Relaxed structures: Al2Cu

The crystal structure of Al2Cu was changed from I4/mcm to I41/amd or Fm-3m. The composition was held, and the atoms and the lattice relaxed within each structure's symmetry.

Al2Cu (Fm-3m), relaxed in TM (VASP):
{"group": "Fm-3m", "cell": {"a": 5.705}, "sites": [["Al", "8c", 0.25, 0.25, 0.25], ["Cu", "4a", 0, 0, 0]]}
